Tetragonal LiNi2SbO4 from first principles

The starting structure is that of LiPd2BiO4 (P4/nmm), with Pd replaced by Ni, and Bi replaced by Sb.

VASP relaxed the atoms and the lattice in PBE+U, with PBE PAW potentials (Li_sv, O, Ni_pv, Sb), a 520 eV cutoff, Gaussian smearing of 0.05 eV, U = 6.2 eV on Ni d and 4×4×5 k-points along the computed cell's own vectors. r2SCAN was run once at that geometry, with no U, from the same starting spins. The spins are collinear and spin–orbit coupling is left out, so no moment has an orbital part. An atom's moment is the part within a sphere round it, so the atoms' moments needn't add up to the cell's. In a test, such moments on V to Ni lay typically 0.2 to 0.4 μB from measured ordered moments. In a test, a search of spin orders like the one below ended with antiparallel spins for three in four known antiferromagnets, and with parallel ones for seven in eight ferromagnets.

Computing times, on virtual CPUs of a shared Intel Xeon server
Method | k-points | Work | Runs | Total CPU time
PBE+U (VASP) | 4×4×5 | 1 cell of 16 atoms, relaxed | 10 | 7 h
r2SCAN (VASP) | 4×4×5 | 1 cell of 16 atoms, fixed geometry | 1 | 41 min
A total includes any relaxation, mostly from another method's geometry, and further runs for band edges, spin states, other properties or references, whose cells and meshes can differ.

The PBE+U formation energy is against the pure elements, each relaxed by the same method but with no U on Ni. It includes the fitted corrections of Wang et al. (2021) that the Materials Project uses: −0.687 eV for each O and −2.541 eV for each Ni. In a test on known compounds, such values lay typically 0.05 eV per atom from measured enthalpies, and over 0.18 in one case of ten. It doesn't show whether the crystal is stable against other compounds.

The crystal is tetragonal (P4/nmm). Its 16-atom cell in fractional coordinates:
a, b, c = 6.841, 6.841, 4.449 Å; α, β, γ = 90°, 90°, 90°
Li 0 0 0.5
Li 0.5 0.5 0.5
O 0.2303 0 0.7707
O 0 0.7697 0.2293
O 0.7697 0 0.7707
O 0.2697 0.5 0.2293
O 0 0.2303 0.2293
O 0.5 0.2697 0.7707
O 0.7303 0.5 0.2293
O 0.5 0.7303 0.7707
Ni 0.25 0.25 0
Ni 0.25 0.75 0
Ni 0.75 0.75 0
Ni 0.75 0.25 0
Sb 0 0.5 0.4386
Sb 0.5 0 0.5614

Spin moments in μB, in the same order of atoms:
PBE+U: 0.00 0.00 0.00 0.00 0.00 0.00 0.00 0.00 0.00 0.00 1.76 −1.76 1.76 −1.76 0.00 0.00
r2SCAN: 0.00 0.00 0.00 0.00 0.00 0.00 0.00 0.00 0.00 0.00 0.94 −0.94 0.94 −0.94 0.00 0.00

Property | Method and value
Net spin moment of the 16-atom cell | PBE+U gives 0.00 μB, r2SCAN gives 0.00 μB
Formation energy | PBE+U gives −1.488 eV/atom
Volume | PBE+U gives 13.01 Å³ per atom

In PBE+U the state given has antiparallel spins that cancel, and a gap at the computed k-points. Its spins started with sizes of 3 μB on Ni. The crystal was first relaxed from a start with parallel spins, and two other patterns of signs were then tried at that geometry. The lower lay 17 meV per atom of Ni below the first state, so it was relaxed in its turn and is the one given. The first had parallel spins, with a net moment of 8.00 μB for this cell. An order that wasn't tried may lie lower. The relaxation kept the symmetry of the atoms and their starting spins. Any distortions of under 0.02 Å were then averaged out. r2SCAN reached another spin state than PBE+U did.